Relaxed structures: LaCuO2

The amount of Zn in LaCuO2 was varied, by putting it in place of one Cu atom in cells of 32 and 16 atoms. In each cell the atoms and the lattice relaxed.

Zn substituting for Cu in LaCuO2 (R-3m), 12.5% Zn, spin-polarized, relaxed in PBE:
{"group": "R-3m", "cell": {"a": 7.74, "c": 34.195}, "sites": [["Cu", "3b", 0, 0, 0.5], ["Cu", "9d", 0, 0.5, 0.5], ["Cu", "9e", 0, 0.5, 0], ["La", "6c", 0, 0, 0.2508], ["La", "18h", 0.0021, 0.501, 0.2491], ["O", "6c", 0, 0, 0.0548], ["O", "6c", 0, 0, 0.4471], ["O", "18h", 0.0019, 0.501, 0.0534], ["O", "18h", 0.002, 0.501, 0.4469], ["Zn", "3a", 0, 0, 0]]}

Zn substituting for Cu in LaCuO2 (R-3m), 25% Zn, spin-polarized, relaxed in PBE:
{"group": "R-3m", "cell": {"a": 7.741, "c": 17.195}, "sites": [["Cu", "9e", 0, 0.5, 0], ["La", "3b", 0, 0, 0.5], ["La", "9d", 0, 0.5, 0.5], ["O", "6c", 0, 0, 0.109], ["O", "18h", 0.0002, 0.5001, 0.1064], ["Zn", "3a", 0, 0, 0]]}
